PbGe2SiO8 (P3)

This crystal was derived from SnGe2SiO8 (P3; itself made from SiO2 by substitution) by replacing Sn by Pb.

We optimised the atoms and lattice with plane-wave PBE in VASP, keeping the symmetry. We then ran the hybrid HSE06@PBE (GPAW) on the result. For comparison we relaxed it with the machine-learned potential SevenNet-l3i5.

Computing times, on virtual CPUs of a shared server
Method | k-points | One run
PBE (VASP) | 6×6×3 | not given
r2SCAN (VASP) | 6×6×3 | not given
HSE06@PBE (GPAW) | 3×3×2 | 2.1 min on 4 CPUs
SevenNet-l3i5 | n/a | under 1 s on 1 CPU
One run is the wall time to compute the 12-atom cell from scratch, at fixed geometry with those k-points, plus any analysis of its bands, orbitals and charges, which differs between methods.

A machine-learned potential finds that this structure, once disturbed, distorts and gains at least 38 meV per atom. Spin-orbit coupling is left out of the properties listed below, though the crystal holds Pb. In PBE, the valence edge lies off the points of symmetry and was only roughly located, which at times puts the hole mass 10% or more off.

data_PbGe2SiO8
_symmetry_space_group_name_H-M 'P3'
_symmetry_Int_Tables_number 143
_cell_length_a 5.313
_cell_length_b 5.313
_cell_length_c 9.509
_cell_angle_alpha 90
_cell_angle_beta 90
_cell_angle_gamma 120
loop_
_atom_site_label
_atom_site_fract_x
_atom_site_fract_y
_atom_site_fract_z
O1 0.0351 0.3852 0.9834
O2 0.2912 0.332 0.5121
O3 0.3333 0.6667 0.7525
O4 0 0 0.2671
Si1 0.3333 0.6667 0.9226
Ge1 0.3333 0.6667 0.5693
Ge2 0 0 0.4491
Pb1 0 0 0.053

Property | Method and value
Band gap (eV) | PBE gives 1.68, HSE06@PBE gives 3.36
Formation energy (eV/atom) | PBE gives −1.593, SevenNet-l3i5 gives −1.587
Volume per atom (Å³) | PBE gives 19.37, SevenNet-l3i5 gives 19.60
Harmonic-mean electron mass (m_e) | PBE gives 0.755
Harmonic-mean hole mass (m_e) | PBE gives 3.32

In PBE the gap is indirect; the valence edge is mainly O p; the conduction edge is mainly O p and Pb s.

At 0 K, SevenNet-l3i5 finds it unstable, with imaginary vibration at the zone centre (down to 91i cm⁻¹).